Relaxed structures: W2MoSi6

Biaxial strain was applied to W2MoSi6 in the (100) plane. Positive strain is tensile. Indices refer to the conventional cell of the ordered crystal (C222). On the hexagonal axes of the simpler crystal in which Mo and W aren't told apart, (100) is of the type {11-20}. The atoms and the rest of the lattice relaxed, so that the only stress is the imposed one.

W2MoSi6 (C222), relaxed in AM05 (VASP):
{"group": "C222", "cell": {"a": 4.559, "b": 7.904, "c": 6.579}, "sites": [["Mo", "2b", 0, 0.5, 0], ["Si", "4g", 0, 0.1633, 0], ["Si", "8l", 0.2466, 0.0817, 0.6674], ["W", "4k", 0.25, 0.25, 0.3334]]}

W2MoSi6 (C222), -2.4% biaxial strain in the (100) plane, relaxed in PBEsol (our DFT code):
{"group": "C222", "cell": {"a": 4.631, "b": 7.74, "c": 6.432}, "sites": [["Mo", "2b", 0, 0.5, 0], ["Si", "4g", 0, 0.1636, 0], ["Si", "8l", 0.2457, 0.0816, 0.6677], ["W", "4k", 0.25, 0.25, 0.3333]]}

W2MoSi6 (C222), -2.4% biaxial strain in the (100) plane, relaxed in r2SCAN (our DFT code):
{"group": "C222", "cell": {"a": 4.635, "b": 7.749, "c": 6.439}, "sites": [["Mo", "2b", 0, 0.5, 0], ["Si", "4g", 0, 0.1633, 0], ["Si", "8l", 0.2452, 0.0815, 0.6676], ["W", "4k", 0.25, 0.25, 0.3333]]}

W2MoSi6 (C222), -1.2% biaxial strain in the (100) plane, relaxed in PBEsol (our DFT code):
{"group": "C222", "cell": {"a": 4.601, "b": 7.835, "c": 6.511}, "sites": [["Mo", "2b", 0, 0.5, 0], ["Si", "4g", 0, 0.1635, 0], ["Si", "8l", 0.2462, 0.0816, 0.6675], ["W", "4k", 0.25, 0.25, 0.3333]]}

W2MoSi6 (C222), -1.2% biaxial strain in the (100) plane, relaxed in r2SCAN (our DFT code):
{"group": "C222", "cell": {"a": 4.607, "b": 7.844, "c": 6.518}, "sites": [["Mo", "2b", 0, 0.5, 0], ["Si", "4g", 0, 0.1632, 0], ["Si", "8l", 0.2458, 0.0816, 0.6674], ["W", "4k", 0.25, 0.25, 0.3333]]}

W2MoSi6 (C222), +1.2% biaxial strain in the (100) plane, relaxed in PBEsol (our DFT code):
{"group": "C222", "cell": {"a": 4.547, "b": 8.025, "c": 6.669}, "sites": [["Mo", "2b", 0, 0.5, 0], ["Si", "4g", 0, 0.1631, 0], ["Si", "8l", 0.2471, 0.082, 0.6674], ["W", "4k", 0.25, 0.25, 0.3333]]}

W2MoSi6 (C222), +1.2% biaxial strain in the (100) plane, relaxed in r2SCAN (our DFT code):
{"group": "C222", "cell": {"a": 4.554, "b": 8.034, "c": 6.676}, "sites": [["Mo", "2b", 0, 0.5, 0], ["Si", "4g", 0, 0.1627, 0], ["Si", "8l", 0.2467, 0.0819, 0.6672], ["W", "4k", 0.25, 0.25, 0.3331]]}

W2MoSi6 (C222), +2.4% biaxial strain in the (100) plane, relaxed in PBEsol (our DFT code):
{"group": "C222", "cell": {"a": 4.522, "b": 8.12, "c": 6.748}, "sites": [["Mo", "2b", 0, 0.5, 0], ["Si", "4g", 0, 0.1628, 0], ["Si", "8l", 0.2474, 0.0822, 0.6675], ["W", "4k", 0.25, 0.25, 0.3332]]}

W2MoSi6 (C222), +2.4% biaxial strain in the (100) plane, relaxed in AM05 (VASP):
{"group": "C222", "cell": {"a": 4.508, "b": 8.094, "c": 6.737}, "sites": [["Mo", "2b", 0, 0.5, 0], ["Si", "4g", 0, 0.1629, 0], ["Si", "8l", 0.2473, 0.0822, 0.6673], ["W", "4k", 0.25, 0.25, 0.3333]]}

W2MoSi6 (C222), +2.4% biaxial strain in the (100) plane, relaxed in r2SCAN (our DFT code):
{"group": "C222", "cell": {"a": 4.53, "b": 8.13, "c": 6.755}, "sites": [["Mo", "2b", 0, 0.5, 0], ["Si", "4g", 0, 0.1624, 0], ["Si", "8l", 0.2471, 0.0822, 0.6673], ["W", "4k", 0.25, 0.25, 0.3329]]}

W2MoSi6 (C222), +2.4% biaxial strain in the (100) plane, other dimensions held, relaxed in PBEsol (our DFT code):
{"group": "C222", "cell": {"a": 4.573, "b": 8.12, "c": 6.748}, "sites": [["Mo", "2b", 0, 0.5, 0], ["Si", "4g", 0, 0.1629, 0], ["Si", "8l", 0.2474, 0.0822, 0.6674], ["W", "4k", 0.25, 0.25, 0.3332]]}

W2MoSi6 (C222), +2.4% biaxial strain in the (100) plane, other dimensions held, relaxed in r2SCAN (our DFT code):
{"group": "C222", "cell": {"a": 4.58, "b": 8.13, "c": 6.755}, "sites": [["Mo", "2b", 0, 0.5, 0], ["Si", "4g", 0, 0.1625, 0], ["Si", "8l", 0.247, 0.0822, 0.6672], ["W", "4k", 0.25, 0.25, 0.333]]}
